Relaxed structures: TaRuCoZn

In TaRuCoZn, one Ru atom in 8 was replaced by Fe or Pt. All runs used one cell of 32 atoms, in which the atoms and the lattice relaxed.

TaRuCoZn (F-43m), relaxed in BEEF-vdW (VASP):
{"group": "F-43m", "cell": {"a": 6.077}, "sites": [["Co", "4d", 0.25, 0.25, 0.75], ["Ru", "4c", 0.25, 0.25, 0.25], ["Ta", "4a", 0, 0, 0], ["Zn", "4b", 0, 0, 0.5]]}

TaRuCoZn (F-43m), relaxed in HSE06 (our DFT code):
{"group": "F-43m", "cell": {"a": 6.007}, "sites": [["Co", "4d", 0.25, 0.25, 0.75], ["Ru", "4c", 0.25, 0.25, 0.25], ["Ta", "4a", 0, 0, 0], ["Zn", "4b", 0, 0, 0.5]]}

Fe substituting for Ru in TaRuCoZn (F-43m), 1 in 8, relaxed in r2SCAN (our DFT code):
{"group": "F-43m", "cell": {"a": 11.982}, "sites": [["Co", "4c", 0.25, 0.25, 0.25], ["Co", "4d", 0.25, 0.25, 0.75], ["Co", "24f", 0, 0, 0.2496], ["Fe", "4a", 0, 0, 0], ["Ru", "4b", 0, 0, 0.5], ["Ru", "24g", 0.0002, 0.25, 0.75], ["Ta", "16e", 0.1231, 0.1231, 0.1231], ["Ta", "16e", 0.1253, 0.1253, 0.6253], ["Zn", "16e", 0.1224, 0.1224, 0.8776], ["Zn", "16e", 0.1255, 0.1255, 0.3745]]}

Fe substituting for Ru in TaRuCoZn (F-43m), 1 in 8, relaxed in PBEsol (our DFT code):
{"group": "F-43m", "cell": {"a": 11.935}, "sites": [["Co", "4c", 0.25, 0.25, 0.25], ["Co", "4d", 0.25, 0.25, 0.75], ["Co", "24f", 0, 0, 0.2498], ["Fe", "4a", 0, 0, 0], ["Ru", "4b", 0, 0, 0.5], ["Ru", "24g", 0.0001, 0.25, 0.75], ["Ta", "16e", 0.1229, 0.1229, 0.1229], ["Ta", "16e", 0.1253, 0.1253, 0.6253], ["Zn", "16e", 0.1224, 0.1224, 0.8776], ["Zn", "16e", 0.1255, 0.1255, 0.3745]]}

Fe substituting for Ru in TaRuCoZn (F-43m), 1 in 8, relaxed in BEEF-vdW (VASP):
{"group": "F-43m", "cell": {"a": 12.117}, "sites": [["Co", "4c", 0.25, 0.25, 0.25], ["Co", "4d", 0.25, 0.25, 0.75], ["Co", "24f", 0, 0, 0.2498], ["Fe", "4a", 0, 0, 0], ["Ru", "4b", 0, 0, 0.5], ["Ru", "24g", 0.0002, 0.25, 0.75], ["Ta", "16e", 0.1231, 0.1231, 0.1231], ["Ta", "16e", 0.1253, 0.1253, 0.6253], ["Zn", "16e", 0.1224, 0.1224, 0.8776], ["Zn", "16e", 0.1255, 0.1255, 0.3745]]}

Fe substituting for Ru in TaRuCoZn (F-43m), 1 in 8, relaxed in r2SCAN+rVV10 (our DFT code):
{"group": "F-43m", "cell": {"a": 11.947}, "sites": [["Co", "4c", 0.25, 0.25, 0.25], ["Co", "4d", 0.25, 0.25, 0.75], ["Co", "24f", 0, 0, 0.2496], ["Fe", "4a", 0, 0, 0], ["Ru", "4b", 0, 0, 0.5], ["Ru", "24g", 0.0002, 0.25, 0.75], ["Ta", "16e", 0.123, 0.123, 0.123], ["Ta", "16e", 0.1253, 0.1253, 0.6253], ["Zn", "16e", 0.1224, 0.1224, 0.8776], ["Zn", "16e", 0.1255, 0.1255, 0.3745]]}

Fe substituting for Ru in TaRuCoZn (F-43m), 1 in 8, relaxed in HSE06 (our DFT code):
{"group": "F-43m", "cell": {"a": 11.976}, "sites": [["Co", "4c", 0.25, 0.25, 0.25], ["Co", "4d", 0.25, 0.25, 0.75], ["Co", "24f", 0, 0, 0.2494], ["Fe", "4a", 0, 0, 0], ["Ru", "4b", 0, 0, 0.5], ["Ru", "24g", 0.0001, 0.25, 0.75], ["Ta", "16e", 0.1234, 0.1234, 0.1234], ["Ta", "16e", 0.1252, 0.1252, 0.6252], ["Zn", "16e", 0.1228, 0.1228, 0.8772], ["Zn", "16e", 0.1254, 0.1254, 0.3746]]}

Pt substituting for Ru in TaRuCoZn (F-43m), 1 in 8, relaxed in r2SCAN (our DFT code):
{"group": "F-43m", "cell": {"a": 12.043}, "sites": [["Co", "4c", 0.25, 0.25, 0.25], ["Co", "4d", 0.25, 0.25, 0.75], ["Co", "24f", 0, 0, 0.2504], ["Pt", "4a", 0, 0, 0], ["Ru", "4b", 0, 0, 0.5], ["Ru", "24g", 0.0004, 0.25, 0.25], ["Ta", "16e", 0.1246, 0.1246, 0.6246], ["Ta", "16e", 0.1266, 0.1266, 0.1266], ["Zn", "16e", 0.1246, 0.1246, 0.3754], ["Zn", "16e", 0.1259, 0.1259, 0.8741]]}

Pt substituting for Ru in TaRuCoZn (F-43m), 1 in 8, relaxed in PBEsol (our DFT code):
{"group": "F-43m", "cell": {"a": 11.996}, "sites": [["Co", "4c", 0.25, 0.25, 0.25], ["Co", "4d", 0.25, 0.25, 0.75], ["Co", "24f", 0, 0, 0.2504], ["Pt", "4a", 0, 0, 0], ["Ru", "4b", 0, 0, 0.5], ["Ru", "24g", 0.0004, 0.25, 0.25], ["Ta", "16e", 0.1246, 0.1246, 0.6246], ["Ta", "16e", 0.1267, 0.1267, 0.1267], ["Zn", "16e", 0.1247, 0.1247, 0.3753], ["Zn", "16e", 0.1259, 0.1259, 0.8741]]}

Pt substituting for Ru in TaRuCoZn (F-43m), 1 in 8, relaxed in BEEF-vdW (VASP):
{"group": "F-43m", "cell": {"a": 12.179}, "sites": [["Co", "4c", 0.25, 0.25, 0.25], ["Co", "4d", 0.25, 0.25, 0.75], ["Co", "24f", 0, 0, 0.2504], ["Pt", "4a", 0, 0, 0], ["Ru", "4b", 0, 0, 0.5], ["Ru", "24g", 0.0004, 0.25, 0.25], ["Ta", "16e", 0.1246, 0.1246, 0.6246], ["Ta", "16e", 0.1267, 0.1267, 0.1267], ["Zn", "16e", 0.1246, 0.1246, 0.3754], ["Zn", "16e", 0.126, 0.126, 0.874]]}

Pt substituting for Ru in TaRuCoZn (F-43m), 1 in 8, relaxed in r2SCAN+rVV10 (our DFT code):
{"group": "F-43m", "cell": {"a": 12.008}, "sites": [["Co", "4c", 0.25, 0.25, 0.25], ["Co", "4d", 0.25, 0.25, 0.75], ["Co", "24f", 0, 0, 0.2504], ["Pt", "4a", 0, 0, 0], ["Ru", "4b", 0, 0, 0.5], ["Ru", "24g", 0.0004, 0.25, 0.25], ["Ta", "16e", 0.1246, 0.1246, 0.6246], ["Ta", "16e", 0.1266, 0.1266, 0.1266], ["Zn", "16e", 0.1246, 0.1246, 0.3754], ["Zn", "16e", 0.1259, 0.1259, 0.8741]]}

Pt substituting for Ru in TaRuCoZn (F-43m), 1 in 8, relaxed in HSE06 (our DFT code):
{"group": "F-43m", "cell": {"a": 12.037}, "sites": [["Co", "4c", 0.25, 0.25, 0.25], ["Co", "4d", 0.25, 0.25, 0.75], ["Co", "24f", 0, 0, 0.2506], ["Pt", "4a", 0, 0, 0], ["Ru", "4b", 0, 0, 0.5], ["Ru", "24g", 0.0004, 0.25, 0.25], ["Ta", "16e", 0.1244, 0.1244, 0.6244], ["Ta", "16e", 0.1266, 0.1266, 0.1266], ["Zn", "16e", 0.1246, 0.1246, 0.3754], ["Zn", "16e", 0.1258, 0.1258, 0.8742]]}
